Orthorhombic NbMoS4 from first principles

NbMoS4 was modelled from WMoS4 (Amm2) by replacing W by Nb.

Method
The geometry is from r2SCAN+D3(BJ) (our DFT code, 500 eV cutoff) under symmetry constraints. Values from the hybrid HSE06+D3(BJ) (our DFT code) and rVV10 (our DFT code) follow a separate relaxation.

Computing times, on virtual CPUs of a shared AMD EPYC server
Method | k-points | One run
r2SCAN+D3(BJ) (our DFT code) | 11×7×7 | 63 s on 1 CPU
rVV10 (our DFT code) | 11×7×7 | 51 s on 1 CPU
r2SCAN+rVV10 (VASP) | 11×7×7 | not given
TASK (VASP) | 11×7×7 | not given
HSE06+D3(BJ) (our DFT code) | 10×7×7 | 75 s on 6 CPUs
One run is the wall time to compute the 6-atom cell from scratch, at fixed geometry with those k-points, plus any analysis of its bands, orbitals and charges, which differs between methods.

A machine-learned potential finds that this structure, once disturbed, distorts and gains at least 7 meV per atom. The formation energy's elemental references include the S8 molecule. HSE06+D3(BJ) (our DFT code): In tests on layered crystals, this functional made a layer's own lattice about 1% too small, and put the layers about 3% too close. HSE06+D3(BJ) tends to make a metal's bands too wide and its moments too large, so a GGA is often nearer to measurement. The density of states is a broadened average over interpolated bands, and can be 20% or more from the value at the Fermi level itself.

Structure
The crystal is orthorhombic (Amm2). Its primitive cell in extended XYZ format, in Å:
6
Lattice="3.268 0 0 0 6.0871 2.8228 0 -6.0871 2.8228" pbc="T T T"
S 0 1.521 3.744
S 0 -1.521 3.744
S 1.634 1.558 0.974
S 1.634 -1.558 0.974
Mo 1.634 0 2.815
Nb 0 0 0.038

Properties
Formation energy (eV/atom): r2SCAN+D3(BJ) gives −1.162, HSE06+D3(BJ) gives −1.152, rVV10 gives −1.059
Volume per atom (Å³): r2SCAN+D3(BJ) gives 18.72, HSE06+D3(BJ) gives 17.40, rVV10 gives 19.32
Density of states at E_F (states/eV per atom): r2SCAN+D3(BJ) gives 0.44, HSE06+D3(BJ) gives 0.30, rVV10 gives 0.55
Highest phonon at Γ (cm⁻¹): r2SCAN+D3(BJ) gives 401, HSE06+D3(BJ) gives 428, rVV10 gives 375

It has no band gap in r2SCAN+D3(BJ), and the states at the Fermi level are mainly Mo d, Nb d and S p. It has none in HSE06+D3(BJ) either. The tight-binding model GFN1-xTB disagrees on the density of states at E_F, giving 0.80 states/eV per atom.

Stability
At 0 K, r2SCAN+D3(BJ) finds no imaginary vibration at the zone centre, though rVV10 finds almost no stiffness against one strain.